Relaxed structures: La5AgS8

In La5AgS8, every Ag atom was replaced by K or Au. Each began in the structure of La5AgS8, and the atoms and the lattice relaxed within its symmetry.

La5AgS8 (I-4), relaxed in PBEsol (VASP):
{"group": "I-4", "cell": {"a": 8.539, "c": 8.658}, "sites": [["Ag", "2a", 0, 0, 0], ["La", "2d", 0, 0.5, 0.75], ["La", "8g", 0.1312, 0.7496, 0.3677], ["S", "8g", 0.0695, 0.6797, 0.0431], ["S", "8g", 0.0798, 0.8204, 0.6865]]}

La5AgS8 (I-4), relaxed in optB88-vdW (SIESTA):
{"group": "I-4", "cell": {"a": 8.73, "c": 8.796}, "sites": [["Ag", "2a", 0, 0, 0], ["La", "2d", 0, 0.5, 0.75], ["La", "8g", 0.1319, 0.7493, 0.3684], ["S", "8g", 0.0693, 0.679, 0.0457], ["S", "8g", 0.0776, 0.8191, 0.6861]]}

La5KS8 (I-4), relaxed in r2SCAN (VASP):
{"group": "I-4", "cell": {"a": 8.848, "c": 8.744}, "sites": [["K", "2a", 0, 0, 0], ["La", "2d", 0, 0.5, 0.75], ["La", "8g", 0.1322, 0.7474, 0.3712], ["S", "8g", 0.0736, 0.8171, 0.6881], ["S", "8g", 0.0774, 0.6658, 0.0523]]}

La5KS8 (I-4), relaxed in optB88-vdW (SIESTA):
{"group": "I-4", "cell": {"a": 8.864, "c": 8.774}, "sites": [["K", "2a", 0, 0, 0], ["La", "2d", 0, 0.5, 0.75], ["La", "8g", 0.1312, 0.7477, 0.3713], ["S", "8g", 0.0747, 0.8192, 0.6898], ["S", "8g", 0.078, 0.6658, 0.0507]]}

La5AuS8 (I-4), unstable to distortion according to a learned potential, relaxed in PBEsol (VASP):
{"group": "I-4", "cell": {"a": 8.506, "c": 8.727}, "sites": [["Au", "2a", 0, 0, 0], ["La", "2d", 0, 0.5, 0.75], ["La", "8g", 0.1317, 0.7514, 0.3645], ["S", "8g", 0.0643, 0.6855, 0.0407], ["S", "8g", 0.0822, 0.8176, 0.6801]]}

La5AuS8 (I-4), unstable to distortion according to a learned potential, relaxed in optB88-vdW (SIESTA):
{"group": "I-4", "cell": {"a": 8.709, "c": 8.843}, "sites": [["Au", "2a", 0, 0, 0], ["La", "2d", 0, 0.5, 0.75], ["La", "8g", 0.1326, 0.7512, 0.3653], ["S", "8g", 0.065, 0.6822, 0.0439], ["S", "8g", 0.0798, 0.8168, 0.6809]]}
